Relaxed structures: Ti2ZrMoSe8

Sheets with different numbers of (100) layers were taken from layered Ti2ZrMoSe8, stacked as in the bulk. Indices refer to the conventional cell of the ordered crystal (C2/m). Each sheet stands free in vacuum, and its atoms and in-plane lattice relaxed.

A sheet of Ti2ZrMoSe8 (C2/m), 1 layer, spin-polarized, relaxed in r2SCAN+rVV10:
12
Lattice="7.1632 0 0 0 6.1919 0 0 0 16.2391" pbc="T T F"
Se 1.848 4.175 6.538
Se 5.315 4.175 6.538
Se 0 0.95 6.569
Se 3.582 1.012 6.574
Ti 1.835 0 8.12
Ti 5.328 0 8.12
Zr 0 3.096 8.12
Mo 3.582 3.096 8.12
Se 1.848 2.017 9.701
Se 5.315 2.017 9.701
Se 0 5.242 9.67
Se 3.582 5.18 9.665

A sheet of Ti2ZrMoSe8 (C2/m), 1 layer, spin-polarized, relaxed in rVV10:
12
Lattice="7.2003 0 0 0 6.2134 0 0 0 16.2391" pbc="T T F"
Se 0 0.953 6.531
Se 3.6 1.023 6.535
Se 1.861 4.186 6.497
Se 5.339 4.186 6.497
Ti 1.847 0 8.12
Ti 5.353 0 8.12
Zr 0 3.107 8.12
Mo 3.6 3.107 8.12
Se 1.861 2.027 9.742
Se 5.339 2.027 9.742
Se 3.6 5.191 9.704
Se 0 5.26 9.708

A sheet of Ti2ZrMoSe8 (C2/m), 2 layers, spin-polarized, relaxed in r2SCAN+rVV10:
24
Lattice="7.163 0 0 0 6.193 0 0 0 22.4041" pbc="T T F"
Se 1.855 4.176 6.537
Se 5.308 4.176 6.537
Se 0 0.947 6.564
Se 3.581 1.013 6.572
Ti 1.836 0.001 8.121
Ti 5.327 0.001 8.121
Zr 0 3.097 8.104
Mo 3.581 3.086 8.132
Se 1.841 2.018 9.702
Se 5.322 2.018 9.702
Se 0 5.239 9.662
Se 3.581 5.18 9.662
Se 0 1.036 12.742
Se 3.581 0.976 12.743
Se 1.74 4.197 12.702
Se 5.422 4.197 12.702
Ti 1.746 0.022 14.283
Ti 5.417 0.022 14.283
Mo 0 3.129 14.272
Zr 3.581 3.118 14.3
Se 0 5.202 15.832
Se 3.581 5.268 15.84
Se 1.727 2.04 15.867
Se 5.436 2.04 15.867

A sheet of Ti2ZrMoSe8 (C2/m), 2 layers, spin-polarized, relaxed in rVV10:
24
Lattice="7.2036 0 0 0 6.2201 0 0 0 22.4041" pbc="T T F"
Se 0 0.956 6.518
Se 3.602 1.031 6.527
Se 1.874 4.197 6.492
Se 5.329 4.197 6.492
Ti 1.85 0.006 8.115
Ti 5.354 0.006 8.115
Zr 0 3.12 8.085
Mo 3.602 3.091 8.139
Se 1.85 2.038 9.735
Se 5.354 2.038 9.735
Se 3.602 5.2 9.692
Se 0 5.267 9.688
Se 0 1.043 12.712
Se 3.602 0.975 12.716
Se 1.752 4.205 12.669
Se 5.452 4.205 12.669
Ti 1.752 0.016 14.289
Ti 5.452 0.016 14.289
Zr 3.602 3.123 14.319
Mo 0 3.151 14.265
Se 1.727 2.045 15.912
Se 5.476 2.045 15.912
Se 0 5.211 15.877
Se 3.602 5.287 15.886
